Relaxed structures: CoNiTe2

A uniaxial stress strained CoNiTe2 along [0001]. Positive strain is tensile. The atoms and the rest of the lattice relaxed, so that the only stress is the imposed one.

CoNiTe2 (P-3m1), relaxed in PBE (VASP):
{"group": "P-3m1", "cell": {"a": 3.972, "c": 5.289}, "sites": [["Co", "1b", 0, 0, 0.5], ["Ni", "1a", 0, 0, 0], ["Te", "2d", "1/3", "2/3", 0.261]]}

CoNiTe2 (P-3m1), relaxed in r2SCAN (VASP):
{"group": "P-3m1", "cell": {"a": 3.922, "c": 5.331}, "sites": [["Co", "1b", 0, 0, 0.5], ["Ni", "1a", 0, 0, 0], ["Te", "2d", "1/3", "2/3", 0.2606]]}

CoNiTe2 (P-3m1), relaxed in PBEsol (SIESTA):
{"group": "P-3m1", "cell": {"a": 3.949, "c": 5.232}, "sites": [["Co", "1b", 0, 0, 0.5], ["Ni", "1a", 0, 0, 0], ["Te", "2d", "1/3", "2/3", 0.2596]]}

CoNiTe2 (P-3m1), -2% uniaxial strain along [0001], relaxed in PBE (VASP) (doubtful):
{"group": "P-3m1", "cell": {"a": 3.996, "c": 5.183}, "sites": [["Co", "1b", 0, 0, 0.5], ["Ni", "1a", 0, 0, 0], ["Te", "2d", "1/3", "2/3", 0.2608]]}

CoNiTe2 (P-3m1), -2% uniaxial strain along [0001], relaxed in PBEsol (SIESTA):
{"group": "P-3m1", "cell": {"a": 3.975, "c": 5.126}, "sites": [["Co", "1b", 0, 0, 0.5], ["Ni", "1a", 0, 0, 0], ["Te", "2d", "1/3", "2/3", 0.2598]]}

CoNiTe2 (P-3m1), -1% uniaxial strain along [0001], relaxed in PBE (VASP) (doubtful):
{"group": "P-3m1", "cell": {"a": 3.984, "c": 5.236}, "sites": [["Co", "1b", 0, 0, 0.5], ["Ni", "1a", 0, 0, 0], ["Te", "2d", "1/3", "2/3", 0.2609]]}

CoNiTe2 (P-3m1), -1% uniaxial strain along [0001], relaxed in PBEsol (SIESTA):
{"group": "P-3m1", "cell": {"a": 3.962, "c": 5.179}, "sites": [["Co", "1b", 0, 0, 0.5], ["Ni", "1a", 0, 0, 0], ["Te", "2d", "1/3", "2/3", 0.2598]]}

CoNiTe2 (P-3m1), +1% uniaxial strain along [0001], relaxed in PBE (VASP):
{"group": "P-3m1", "cell": {"a": 3.961, "c": 5.342}, "sites": [["Co", "1b", 0, 0, 0.5], ["Ni", "1a", 0, 0, 0], ["Te", "2d", "1/3", "2/3", 0.261]]}

CoNiTe2 (P-3m1), +1% uniaxial strain along [0001], relaxed in PBEsol (SIESTA):
{"group": "P-3m1", "cell": {"a": 3.938, "c": 5.283}, "sites": [["Co", "1b", 0, 0, 0.5], ["Ni", "1a", 0, 0, 0], ["Te", "2d", "1/3", "2/3", 0.2597]]}

CoNiTe2 (P-3m1), +2% uniaxial strain along [0001], relaxed in PBE (VASP):
{"group": "P-3m1", "cell": {"a": 3.949, "c": 5.394}, "sites": [["Co", "1b", 0, 0, 0.5], ["Ni", "1a", 0, 0, 0], ["Te", "2d", "1/3", "2/3", 0.2611]]}

CoNiTe2 (P-3m1), +2% uniaxial strain along [0001], relaxed in r2SCAN (VASP):
{"group": "P-3m1", "cell": {"a": 3.9, "c": 5.438}, "sites": [["Co", "1b", 0, 0, 0.5], ["Ni", "1a", 0, 0, 0], ["Te", "2d", "1/3", "2/3", 0.2608]]}

CoNiTe2 (P-3m1), +2% uniaxial strain along [0001], relaxed in PBEsol (SIESTA):
{"group": "P-3m1", "cell": {"a": 3.927, "c": 5.335}, "sites": [["Co", "1b", 0, 0, 0.5], ["Ni", "1a", 0, 0, 0], ["Te", "2d", "1/3", "2/3", 0.2599]]}

CoNiTe2 (P-3m1), +2% uniaxial strain along [0001], other dimensions held, relaxed in PBE (VASP):
{"group": "P-3m1", "cell": {"a": 3.972, "c": 5.394}, "sites": [["Co", "1b", 0, 0, 0.5], ["Ni", "1a", 0, 0, 0], ["Te", "2d", "1/3", "2/3", 0.2614]]}

CoNiTe2 (P-3m1), +2% uniaxial strain along [0001], other dimensions held, relaxed in PBEsol (SIESTA):
{"group": "P-3m1", "cell": {"a": 3.95, "c": 5.335}, "sites": [["Co", "1b", 0, 0, 0.5], ["Ni", "1a", 0, 0, 0], ["Te", "2d", "1/3", "2/3", 0.2602]]}
